Relaxed structures: In5Ga2AsSb6

In In5Ga2AsSb6, every Ga atom was replaced by B or Al. Each began in the structure of In5Ga2AsSb6, and the atoms and the lattice relaxed within its symmetry.

In5Ga2AsSb6 (R3m), relaxed in HSE06:
{"group": "R3m", "cell": {"a": 4.503, "c": 77.383}, "sites": [["As", "3a", 0, 0, 0.3183], ["Ga", "3a", 0, 0, 0.2863], ["Ga", "3a", 0, 0, 0.5745], ["In", "3a", 0, 0, 0.1442], ["In", "3a", 0, 0, 0.428], ["In", "3a", 0, 0, 0.7117], ["In", "3a", 0, 0, 0.8605], ["In", "3a", 0, 0, 0.9953], ["Sb", "3a", 0, 0, 0.0319], ["Sb", "3a", 0, 0, 0.1807], ["Sb", "3a", 0, 0, 0.4644], ["Sb", "3a", 0, 0, 0.609], ["Sb", "3a", 0, 0, 0.7482], ["Sb", "3a", 0, 0, 0.8971]]}

In5Ga2AsSb6 (R3m), relaxed in HSE03:
{"group": "R3m", "cell": {"a": 4.512, "c": 77.513}, "sites": [["As", "3a", 0, 0, 0.3183], ["Ga", "3a", 0, 0, 0.2863], ["Ga", "3a", 0, 0, 0.5745], ["In", "3a", 0, 0, 0.1442], ["In", "3a", 0, 0, 0.4279], ["In", "3a", 0, 0, 0.7117], ["In", "3a", 0, 0, 0.8605], ["In", "3a", 0, 0, 0.9953], ["Sb", "3a", 0, 0, 0.0319], ["Sb", "3a", 0, 0, 0.1807], ["Sb", "3a", 0, 0, 0.4644], ["Sb", "3a", 0, 0, 0.609], ["Sb", "3a", 0, 0, 0.7482], ["Sb", "3a", 0, 0, 0.8971]]}

In5B2AsSb6 (R3m), relaxed in PBEsol:
{"group": "R3m", "cell": {"a": 4.296, "c": 75.361}, "sites": [["As", "3a", 0, 0, 0.6885], ["B", "3a", 0, 0, 0.4215], ["B", "3a", 0, 0, 0.7161], ["In", "3a", 0, 0, 0.0099], ["In", "3a", 0, 0, 0.1338], ["In", "3a", 0, 0, 0.2907], ["In", "3a", 0, 0, 0.5718], ["In", "3a", 0, 0, 0.8527], ["Sb", "3a", 0, 0, 0.0965], ["Sb", "3a", 0, 0, 0.2537], ["Sb", "3a", 0, 0, 0.3915], ["Sb", "3a", 0, 0, 0.5348], ["Sb", "3a", 0, 0, 0.8158], ["Sb", "3a", 0, 0, 0.9726]]}

In5B2AsSb6 (R3m), relaxed in HSE06:
{"group": "R3m", "cell": {"a": 4.318, "c": 75.502}, "sites": [["As", "3a", 0, 0, 0.3117], ["B", "3a", 0, 0, 0.2843], ["B", "3a", 0, 0, 0.5786], ["In", "3a", 0, 0, 0.147], ["In", "3a", 0, 0, 0.4281], ["In", "3a", 0, 0, 0.7093], ["In", "3a", 0, 0, 0.8658], ["In", "3a", 0, 0, 0.9904], ["Sb", "3a", 0, 0, 0.0276], ["Sb", "3a", 0, 0, 0.184], ["Sb", "3a", 0, 0, 0.4652], ["Sb", "3a", 0, 0, 0.6085], ["Sb", "3a", 0, 0, 0.7464], ["Sb", "3a", 0, 0, 0.9032]]}

In5B2AsSb6 (R3m), relaxed in HSE03:
{"group": "R3m", "cell": {"a": 4.326, "c": 75.626}, "sites": [["As", "3a", 0, 0, 0.3117], ["B", "3a", 0, 0, 0.2842], ["B", "3a", 0, 0, 0.5786], ["In", "3a", 0, 0, 0.147], ["In", "3a", 0, 0, 0.4281], ["In", "3a", 0, 0, 0.7093], ["In", "3a", 0, 0, 0.8658], ["In", "3a", 0, 0, 0.9903], ["Sb", "3a", 0, 0, 0.0276], ["Sb", "3a", 0, 0, 0.184], ["Sb", "3a", 0, 0, 0.4652], ["Sb", "3a", 0, 0, 0.6085], ["Sb", "3a", 0, 0, 0.7464], ["Sb", "3a", 0, 0, 0.9032]]}

In5Al2AsSb6 (R3m), relaxed in PBEsol (doubtful: two programs disagree under PBEsol):
{"group": "R3m", "cell": {"a": 4.494, "c": 77.011}, "sites": [["Al", "3a", 0, 0, 0.2865], ["Al", "3a", 0, 0, 0.5745], ["As", "3a", 0, 0, 0.3184], ["In", "3a", 0, 0, 0.1443], ["In", "3a", 0, 0, 0.4279], ["In", "3a", 0, 0, 0.7115], ["In", "3a", 0, 0, 0.8606], ["In", "3a", 0, 0, 0.9951], ["Sb", "3a", 0, 0, 0.0318], ["Sb", "3a", 0, 0, 0.1807], ["Sb", "3a", 0, 0, 0.4644], ["Sb", "3a", 0, 0, 0.6091], ["Sb", "3a", 0, 0, 0.7481], ["Sb", "3a", 0, 0, 0.8972]]}

In5Al2AsSb6 (R3m), relaxed in HSE06:
{"group": "R3m", "cell": {"a": 4.508, "c": 77.299}, "sites": [["Al", "3a", 0, 0, 0.2864], ["Al", "3a", 0, 0, 0.5744], ["As", "3a", 0, 0, 0.3183], ["In", "3a", 0, 0, 0.1441], ["In", "3a", 0, 0, 0.4279], ["In", "3a", 0, 0, 0.7117], ["In", "3a", 0, 0, 0.8604], ["In", "3a", 0, 0, 0.9954], ["Sb", "3a", 0, 0, 0.032], ["Sb", "3a", 0, 0, 0.1807], ["Sb", "3a", 0, 0, 0.4644], ["Sb", "3a", 0, 0, 0.609], ["Sb", "3a", 0, 0, 0.7482], ["Sb", "3a", 0, 0, 0.8971]]}

In5Al2AsSb6 (R3m), relaxed in HSE03:
{"group": "R3m", "cell": {"a": 4.516, "c": 77.413}, "sites": [["Al", "3a", 0, 0, 0.4256], ["Al", "3a", 0, 0, 0.7136], ["As", "3a", 0, 0, 0.6817], ["In", "3a", 0, 0, 0.0046], ["In", "3a", 0, 0, 0.1396], ["In", "3a", 0, 0, 0.2883], ["In", "3a", 0, 0, 0.5721], ["In", "3a", 0, 0, 0.8558], ["Sb", "3a", 0, 0, 0.1029], ["Sb", "3a", 0, 0, 0.2518], ["Sb", "3a", 0, 0, 0.391], ["Sb", "3a", 0, 0, 0.5356], ["Sb", "3a", 0, 0, 0.8193], ["Sb", "3a", 0, 0, 0.968]]}
